Relaxed structures: BaWO4

The amount of Se in BaWO4 was varied, by putting it in place of one O atom in cells of 48, 24 and 12 atoms. In each cell the atoms and the lattice relaxed.

Se substituting for O in BaWO4 (I41/a), 12.5% Se, relaxed in HSE06:
12
Lattice="4.286 0.1504 3.7337 -4.5473 0.4434 4.0946 0.364 -7.247 -4.3852" pbc="T T T"
O -1.353 -6.3 -0.743
O 0.678 -4.32 -0.077
Ba 3.277 -5.366 0.019
W -0.698 -5.263 0.561
O -1.922 -4.292 1.371
O 0.212 -0.37 1.512
O -0.11 -6.223 1.937
Se 2.447 -2.675 2.18
W 0.711 -1.306 2.92
Ba -3.274 -1.203 3.271
O -0.639 -2.301 3.451
O 1.289 -0.299 4.257

Se substituting for O in BaWO4 (I41/a), 12.5% Se, relaxed in PBEsol:
12
Lattice="4.2438 0.1681 3.6964 -4.47 0.3592 4.0216 0.2674 -7.0732 -4.2763" pbc="T T T"
O -1.411 -6.18 -0.751
O 0.622 -4.193 0.023
Ba 3.172 -5.235 0.111
W -0.794 -5.141 0.59
O -2.043 -4.176 1.401
O 0.247 -0.379 1.443
O -0.235 -6.134 1.967
Se 2.49 -2.654 2.169
W 0.731 -1.305 2.878
Ba -3.196 -1.267 3.192
O -0.623 -2.323 3.394
O 1.287 -0.288 4.233

Se substituting for O in BaWO4 (I41/a), 12.5% Se, relaxed in r2SCAN:
12
Lattice="4.2478 0.133 3.7375 -4.4746 0.383 4.0623 0.3123 -7.1618 -4.3038" pbc="T T T"
O -1.357 -6.278 -0.718
O 0.638 -4.277 0.02
Ba 3.261 -5.31 0.156
W -0.75 -5.237 0.62
O -2.015 -4.275 1.401
O 0.243 -0.392 1.475
O -0.171 -6.204 2.004
Se 2.467 -2.693 2.208
W 0.731 -1.312 2.909
Ba -3.206 -1.28 3.212
O -0.619 -2.324 3.433
O 1.292 -0.294 4.256
